Magnetic moments of NaNi3B (P6/mmm)

The starting structure is that of NaPt3B (P6/mmm), with Pt replaced by Ni.

VASP relaxed the atoms and the lattice in PBE, with PBE PAW potentials (B, Na_pv, Ni_pv), a 520 eV cutoff, Gaussian smearing of 0.1 eV and 6×6×5 k-points along the computed cell's own vectors. The spins are collinear and spin–orbit coupling is left out, so no moment has an orbital part. An atom's moment is the part within a sphere round it, so the atoms' moments needn't add up to the cell's.

Computing times, on virtual CPUs of a shared Intel Xeon server
Method | k-points | Work | Runs | Total CPU time
PBE (VASP) | 6×6×5 | 1 cell of 10 atoms, relaxed | 5 | 49 min
A total includes any relaxation, mostly from another method's geometry, and further runs for band edges, spin states, other properties or references, whose cells and meshes can differ.

The PBE formation energy is against the pure elements, each relaxed by the same method, and has no fitted corrections. In a test on known compounds, such values lay typically 0.05 eV per atom from measured enthalpies, and over 0.18 in one case of ten. It doesn't show whether the crystal is stable against other compounds.

The crystal is hexagonal, P6/mmm (No. 191), with a = 5.141 Å, c = 5.085 Å. These and the sites are of the conventional cell, and the computed one has 10 atoms.

Element | Site | Position | Spin moment in PBE (μB)
B | 2d | 1/3, 2/3, 1/2 | 0.00
Na | 1b | 0, 0, 1/2 | 0.00
Na | 1a | 0, 0, 0 | 0.00
Ni | 6i | 0, 1/2, 0.2394 | 0.00

Property | Method and value
Net spin moment of the 10-atom cell | PBE gives 0.00 μB
Formation energy | PBE gives −0.030 eV/atom
Volume | PBE gives 11.64 Å³ per atom

In PBE the state given has no atom with a moment of 0.1 μB or more, and no gap or one of under 0.1 eV. Its spins started with sizes of 1.5 μB on Ni. The crystal was first relaxed from a start with parallel spins, and two other patterns of signs were then tried at that geometry. Both ended with much the same moments as the first. An order that wasn't tried may lie lower. The relaxation kept the symmetry of the atoms and their starting spins. Any distortions of under 0.02 Å were then averaged out.